Relaxed structures: ScYO3

In ScYO3, a fraction x of the Sc atoms was replaced by Lu. Every composition used one cell of 10 atoms with 2 of these sites, and the atoms and the lattice relaxed.

LuScY2O6 (Cm), relaxed in PBEsol (doubtful: two programs disagree under PBEsol):
{"group": "Cm", "cell": {"a": 12.446, "b": 3.326, "c": 7.028, "beta": 107.67}, "sites": [["Lu", "2a", 0.1337, 0, 0.8167], ["O", "2a", 0.0237, 0.5, 0.7917], ["O", "2a", 0.1655, 0, 0.5314], ["O", "2a", 0.2127, 0, 0.1445], ["O", "2a", 0.2868, 0.5, 0.8463], ["O", "2a", 0.3444, 0.5, 0.4919], ["O", "2a", 0.4706, 0, 0.2021], ["Sc", "2a", 0.3519, 0, 0.6737], ["Y", "2a", 0.1486, 0.5, 0.3259], ["Y", "2a", 0.3622, 0.5, 0.1758]]}

LuYO3 (Cm), relaxed in PBEsol:
{"group": "Cm", "cell": {"a": 12.874, "b": 3.429, "c": 6.677, "beta": 117.03}, "sites": [["Lu", "2a", 0.1354, 0, 0.7967], ["Lu", "2a", 0.3708, 0, 0.746], ["O", "2a", 0.0552, 0.5, 0.8662], ["O", "2a", 0.1038, 0, 0.4456], ["O", "2a", 0.235, 0, 0.1704], ["O", "2a", 0.2674, 0.5, 0.8316], ["O", "2a", 0.3664, 0.5, 0.5416], ["O", "2a", 0.4467, 0, 0.1148], ["Y", "2a", 0.1384, 0.5, 0.2657], ["Y", "2a", 0.381, 0.5, 0.2214]]}
